Crystal record: InAl3P3Sb (Pm)

InAl3P3Sb was built from InGa3P3Sb (Pm; itself made from GaP by substitution) by replacing Ga by Al.

Method
The geometry is from r2SCAN (VASP, 450 eV cutoff) under symmetry constraints. Values from the hybrid HSE06 (VASP) and PBEsol (VASP) follow a separate relaxation.

Computing times, on virtual CPUs of a shared Intel Xeon server
Method | k-points | One run
r2SCAN (VASP) | 4×6×4 | not given
PBEsol (VASP) | 4×6×4 | not given
r2SCAN+D3(BJ) (GPAW) | 4×6×4 | 3.8 min on 4 CPUs
HSE06 (VASP) | 2×4×2 | not given
One run is the wall time to compute the 8-atom cell from scratch, at fixed geometry with those k-points, plus any analysis of its bands, orbitals and charges, which differs between methods. Semilocal runs correct the energies, forces and stresses of HSE06 (VASP) for a coarse k-mesh, and a single run's time leaves them out.

Spin-orbit coupling is left out of the properties listed below, though the crystal holds Sb. The formation energy's elemental references include orthorhombic P. The HSE06 k-mesh is coarse, which can put its gap about 0.05 eV off.

Structure
data_InAl3P3Sb
_symmetry_space_group_name_H-M 'Pm'
_symmetry_Int_Tables_number 6
_cell_length_a 7.026
_cell_length_b 4.068
_cell_length_c 7.066
_cell_angle_alpha 90
_cell_angle_beta 109.6
_cell_angle_gamma 90
loop_
_atom_site_label
_atom_site_fract_x
_atom_site_fract_y
_atom_site_fract_z
P1 0.3751 0 0.1232
P2 0.8653 0 0.6379
P3 0.8705 0.5 0.1101
Al1 0.9969 0 0.0007
Al2 0.5086 0.5 0.0217
Al3 0.513 0 0.4819
In1 0.9809 0.5 0.4933
Sb1 0.3898 0.5 0.6311

Properties
Property | Method and value
Band gap (eV) | r2SCAN gives 0.89, HSE06 gives 1.24, PBEsol gives 0.50
Formation energy (eV/atom) | r2SCAN gives −0.468, HSE06 gives −0.456, PBEsol gives −0.312
Volume per atom (Å³) | r2SCAN gives 23.78, HSE06 gives 23.72, PBEsol gives 23.64
Bulk modulus (GPa) | r2SCAN gives 73, PBEsol gives 70

In r2SCAN the gap is indirect; the valence edge is mainly Sb p and P p. GAM in the program VASP disagrees on the formation energy, giving 0.152 eV/atom. The hybrid LC-ωPBE in the program VASP has no result, as it failed a test of convergence.

Stability
At 0 K, PBEsol finds no imaginary vibration at the zone centre.